Computed properties of KLa2TaO6 (P21/c)

This crystal was modelled from LiLa2TaO6 (P21/c; itself made from NaLa2TaO6 by substitution) by replacing Li by K.

PBEsol: plane-wave DFT (VASP), gave the structure
HSE06@PBE: hybrid DFT (GPAW), at the PBEsol geometry

Computing times, on virtual CPUs of a shared server
Method | k-points | One run
PBEsol (VASP) | 5×4×3 | not given
HSE06@PBE (GPAW) | 3×2×2 | 9.7 min on 8 CPUs
One run is the wall time to compute the 20-atom cell from scratch, at fixed geometry with those k-points, plus any analysis of its bands, orbitals and charges, which differs between methods.

The crystal is monoclinic (P21/c). Its primitive cell in extended XYZ format, in Å:
20
Lattice="-5.7371 0 0.0501 0 -6.2345 0 5.6043 0 8.5454" pbc="T T T"
K 2.802 -3.117 4.273
K 0 0 0
O -0.917 -4.719 5.333
O 3.587 -1.602 7.536
O 0.784 -1.516 3.263
O -3.719 -4.633 1.06
O 0.683 -0.748 6.002
O 1.986 -3.865 6.866
O -0.816 -5.486 2.593
O -2.119 -2.369 1.73
O -4.59 -2.178 0.26
O 1.655 -5.295 4.062
O 4.457 -4.057 8.335
O -1.788 -0.939 4.533
La -2.974 -0.242 2.394
La 0.039 -3.36 1.929
La -0.172 -2.875 6.666
La 2.842 -5.992 6.202
Ta -2.869 -3.117 0.025
Ta -0.066 0 4.298

K has 6 O at 2.47 to 2.82 Å; La has 6 O at 2.36 to 2.54 Å; Ta has 6 O at 1.98 to 2.02 Å.

The machine-learned potential MACE-MPA-0 relaxes the crystal into a higher symmetry, or very nearly so.

Method | Band gap (eV) | Formation energy (eV/atom) | Volume per atom (Å³) | Harmonic-mean electron mass (m_e)
PBEsol | 4.07 | −3.118 | 15.37 | 0.928
HSE06@PBE | 5.95 | n/a | n/a | n/a

In PBEsol the gap is indirect; the valence edge is mainly O p. mBJ in the program VASP has no result, as it failed a test of convergence.